Computed properties of Sn2CdHgTe4 (P2/m)

This crystal was derived from SnHgS2 (P-3m1) by replacing 50% of the Hg by Cd in an ordered pattern, then replacing S by Te.

The geometry is from r2SCAN (VASP, 450 eV cutoff) under symmetry constraints. Values from PBEsol (VASP) follow a separate relaxation.

Computing times, on virtual CPUs of a shared Intel Xeon server
Method | k-points | One run
r2SCAN (VASP) | 6×10×4 | not given
r2SCAN (GPAW) | 6×10×4 | 6.3 min on 8 CPUs
PBEsol (VASP) | 6×10×4 | not given
HSE06 (VASP) | 6×8×4 | not given
One run is the wall time to compute the 8-atom cell from scratch, at fixed geometry with those k-points, plus any analysis of its bands, orbitals and charges, which differs between methods. HSE06 (VASP) takes its exact exchange from every second k-point along each axis.

The cell's proportions changed by 37% as it relaxed. The density of states is a broadened average over interpolated bands, and can be 20% or more from the value at the Fermi level itself.

Method | Formation energy (eV/atom) | Volume per atom (Å³) | Density of states at E_F (states/eV per atom)
r2SCAN | −0.224 | 30.47 | 0.24
PBEsol | −0.207 | 29.21 | 0.26

It has no band gap in r2SCAN. It has none in HSE06 either. The machine-learned potential SevenNet-l3i5 has no result, as it relaxes the parent to another structure.

Monoclinic, P2/m (No. 10), with a = 7.478 Å, b = 4.334 Å, c = 7.520 Å, β = 90.1°
Te 2n (0.241, 1/2, 0.164), 2m (0.246, 0, 0.669)
Sn 1d (1/2, 0, 0), 1h (1/2, 1/2, 1/2)
Cd 1a (0, 0, 0)
Hg 1f (0, 1/2, 1/2)